Trigonal Fe4CuNi2 from first principles

This crystal was modelled from Fe4CoNi2 (R-3m; itself made from Fe by substitution) by replacing Co by Cu.

The geometry is from PBE (GPAW, 650 eV cutoff) under symmetry constraints. Single-point runs followed with AM05 (VASP). Values from the machine-learned potential PET-OMat-S follow a separate relaxation.

Computing times, on virtual CPUs of a shared server
Method | k-points | One run
PBE (GPAW) | 12×12×12 | 13 min on 8 CPUs
AM05 (VASP) | 12×12×12 | not given
PET-OMat-S | n/a | 1.4 s on 1 CPU
One run is the wall time to compute the 7-atom cell from scratch, at fixed geometry with those k-points, plus any analysis of its bands, orbitals and charges, which differs between methods.

A machine-learned potential finds that this structure, once disturbed, distorts and gains at least 74 meV per atom. The density of states is a broadened average over interpolated bands, and can be 20% or more from the value at the Fermi level itself. The spins were started parallel, and another order may lie lower.

Property | PBE | PET-OMat-S | AM05
Formation energy (eV/atom) | 0.105 | 0.116 | n/a
Spin moment per atom (μB) | 1.72 | n/a | 1.72
Volume per atom (Å³) | 11.79 | 11.58 | n/a
Density of states at E_F (states/eV per atom) | 1.02 | n/a | 1.17

It has no band gap in PBE, and the states at the Fermi level are mainly Fe d and Ni d.

At 0 K, PET-OMat-S finds it unstable against strain. In PBE it is unstable against its elements.

The crystal is trigonal (R-3m). Its primitive cell in JSON:
{"lattice_angstrom": [[-4.0704, 0.0, 0.0], [2.0352, -3.5251, 0.0], [2.0352, 1.175, 5.7534]], "species": ["Fe", "Fe", "Fe", "Fe", "Cu", "Ni", "Ni"], "fractional": [[0.7094, 0.3547, 0.0642], [0.2906, 0.6453, 0.9358], [0.4349, 0.2175, 0.6524], [0.5651, 0.7825, 0.3476], [0.0, 0.5, 0.5], [0.1483, 0.0742, 0.2225], [0.8517, 0.9258, 0.7775]]}